Relaxed structures: Sc2Si2O7

The amount of Pb in Sc2Si2O7 was varied, by putting it in place of one Sc atom in cells of 33 and 22 atoms. In each cell the atoms and the lattice relaxed.

Pb substituting for Sc in Sc2Si2O7 (C2/m), 16.7% Pb, spin-polarized, relaxed in r2SCAN (VASP):
{"group": "C2", "cell": {"a": 12.593, "b": 8.596, "c": 7.245, "beta": 94.02}, "sites": [["O", "2b", 0, 0.8507, 0.5], ["O", "4c", 0.0065, 0.4891, 0.7754], ["O", "4c", 0.0167, 0.1787, 0.7328], ["O", "4c", 0.059, 0.825, 0.1689], ["O", "4c", 0.116, 0.3451, 0.4964], ["O", "4c", 0.1531, 0.2996, 0.1509], ["O", "4c", 0.1593, 0.6767, 0.8965], ["O", "4c", 0.172, 0.6842, 0.4509], ["O", "4c", 0.175, 0.9962, 0.4273], ["O", "4c", 0.1777, 0.9853, 0.8706], ["O", "4c", 0.2243, 0.334, 0.8328], ["Pb", "2a", 0, 0.0376, 0], ["Sc", "2a", 0, 0.6432, 0], ["Sc", "4c", 0.1676, 0.5255, 0.6733], ["Sc", "4c", 0.1737, 0.1461, 0.6558], ["Si", "4c", 0.0597, 0.3332, 0.2889], ["Si", "4c", 0.1044, 0.839, 0.3849], ["Si", "4c", 0.2359, 0.8266, 0.948]]}

Pb substituting for Sc in Sc2Si2O7 (C2/m), 16.7% Pb, spin-polarized, relaxed in PBEsol (Quantum ESPRESSO):
{"group": "C2", "cell": {"a": 12.571, "b": 8.571, "c": 7.22, "beta": 93.68}, "sites": [["O", "2b", 0, 0.8513, 0.5], ["O", "4c", 0.0074, 0.4908, 0.7754], ["O", "4c", 0.0176, 0.1776, 0.7325], ["O", "4c", 0.0598, 0.824, 0.1667], ["O", "4c", 0.1155, 0.3452, 0.4985], ["O", "4c", 0.1526, 0.2989, 0.1497], ["O", "4c", 0.1586, 0.6755, 0.8961], ["O", "4c", 0.1728, 0.6829, 0.4516], ["O", "4c", 0.1758, 0.9975, 0.4276], ["O", "4c", 0.1774, 0.9869, 0.8707], ["O", "4c", 0.2248, 0.334, 0.83], ["Pb", "2a", 0, 0.0379, 0], ["Sc", "2a", 0, 0.643, 0], ["Sc", "4c", 0.1677, 0.5256, 0.6734], ["Sc", "4c", 0.1738, 0.146, 0.6556], ["Si", "4c", 0.0587, 0.3335, 0.2898], ["Si", "4c", 0.1054, 0.8389, 0.384], ["Si", "4c", 0.2351, 0.8267, 0.9492]]}

Pb substituting for Sc in Sc2Si2O7 (C2/m), 25% Pb, relaxed in r2SCAN (VASP):
22
Lattice="6.6829 0 0.0492 -2.3127 -4.3074 -4.615 -2.3127 4.3074 -4.615" pbc="T T T"
O -0.842 0.027 -7.918
Si -3.626 0.018 -7.311
O 1.508 0.188 -6.784
Si -0.069 -0.013 -6.491
O -2.803 -0.064 -5.901
O -0.546 1.329 -5.693
O -0.309 -1.354 -5.593
O 3.21 2.956 -5.616
O 3.018 -2.988 -5.544
Sc 1.029 -2.673 -4.59
Sc -2.313 -1.662 -4.615
Sc -2.313 1.603 -4.615
Pb 1.029 2.533 -4.59
O -0.961 -2.988 -3.637
O 2.367 -1.354 -3.587
O -1.153 2.956 -3.564
O 2.604 1.329 -3.488
O 4.86 -0.064 -3.28
Si 2.127 -0.013 -2.69
O 0.549 0.188 -2.397
Si 5.684 0.018 -1.87
O 2.9 0.027 -1.263

Pb substituting for Sc in Sc2Si2O7 (C2/m), 25% Pb, relaxed in PBEsol (Quantum ESPRESSO):
22
Lattice="6.6498 0 0.0457 -2.2988 -4.2922 -4.6178 -2.2988 4.2922 -4.6178" pbc="T T T"
O -0.852 0.033 -7.927
Si -3.59 0.018 -7.317
O 1.507 0.194 -6.782
Si -0.078 -0.015 -6.492
O -2.766 -0.068 -5.897
O -0.548 1.339 -5.696
O -0.31 -1.361 -5.587
O 3.194 2.931 -5.622
O 3.002 -2.969 -5.54
Sc 1.026 -2.662 -4.595
Sc -2.299 -1.659 -4.618
Sc -2.299 1.597 -4.618
Pb 1.026 2.522 -4.595
O -0.949 -2.969 -3.65
O 2.362 -1.361 -3.603
O -1.142 2.931 -3.568
O 2.601 1.339 -3.494
O 4.819 -0.068 -3.293
Si 2.13 -0.015 -2.698
O 0.545 0.194 -2.408
Si 5.643 0.018 -1.873
O 2.904 0.033 -1.263
